Ag2ScGe (P4/mmm)

Ag2ScGe was built from Mg2ScGe (P4/mmm) by replacing Mg by Ag.

The geometry is from PBEsol (our DFT code, 420 eV cutoff) under symmetry constraints. Values from the hybrid HSE06 (our DFT code) follow a separate relaxation.

Computing times, on virtual CPUs of a shared AMD EPYC server
Method | k-points | One run
PBEsol (our DFT code) | 9×9×8 | 17 s on 1 CPU
r2SCAN (our DFT code) | 9×9×8 | 34 s on 1 CPU
MS0 (VASP) | 9×9×8 | not given
HSE06 (our DFT code) | 7×7×7 | 45 s on 2 CPUs
One run is the wall time to compute the 4-atom cell from scratch, at fixed geometry with those k-points, plus any analysis of its bands, orbitals and charges, which differs between methods.

A machine-learned potential finds that this structure, once disturbed, distorts and gains at least 18 meV per atom. The plasma energy is the unscreened one, from the bands' slopes on the Fermi surface, which was sampled on a fine grid of its own, and not on the k-mesh. It is not the plasmon's energy, which is shifted by transitions between bands. Among metals that have been measured, Drude fits to optical data mostly come within 10% of such values for simple and noble metals. They are up to about 40% lower for transition metals and their compounds, and lower still for strongly correlated ones. The mean over directions is a root mean square. The product ρλ of resistivity and mean free path follows from the Fermi surface alone, which was sampled on a fine grid of its own, and not on the k-mesh. It assumes one mean free path λ for all electrons, and gives neither ρ nor λ by itself. The smaller it is, the less resistivity a thin film's or wire's surfaces add. As a guide to real films it is rough: among metals that have been measured, fits to resistivity against thickness match it for some, and are larger for most, at times tenfold. The mean over directions is a harmonic one. HSE06 tends to make a metal's bands too wide and its moments too large, so a GGA is often nearer to measurement.

Property | PBEsol | HSE06
Formation energy (eV/atom) | −0.321 | −0.295
Volume per atom (Å³) | 17.61 | 18.55
Drude plasma energy (mean over directions), in eV | 5.46 | n/a
Resistivity times mean free path, ρλ (mean over directions), in 10⁻¹⁶ Ω m² | 10.8 | n/a

It has no band gap in PBEsol. It has none in HSE06 either.

At 0 K, PBEsol finds no imaginary vibration at the zone centre, though the machine-learned potential PET-OMat-S finds it unstable, with imaginary vibration in a supercell of 32 atoms (down to 39i cm⁻¹).

The crystal is tetragonal (P4/mmm). Its primitive cell in JSON:
{"lattice_angstrom": [[3.9836, 0.0, 0.0], [0.0, 3.9836, 0.0], [0.0, 0.0, 4.4397]], "species": ["Ag", "Ag", "Sc", "Ge"], "fractional": [[0.0, 0.5, 0.5], [0.5, 0.0, 0.5], [0.0, 0.0, 0.0], [0.5, 0.5, 0.0]]}